Relaxed structures: HfSe2

In HfSe2, every Hf atom was replaced by Ti, Zr, Sn or Pt. Each began in the structure of HfSe2, and the atoms and the lattice relaxed within its symmetry.

PtSe2 (P-3m1), held on the lattice of HfSe2, relaxed in PBE+D3(BJ) (VASP):
{"group": "P-3m1", "cell": {"a": 3.713, "c": 6.08}, "sites": [["Pt", "1a", 0, 0, 0], ["Se", "2d", "1/3", "2/3", 0.2185]]}
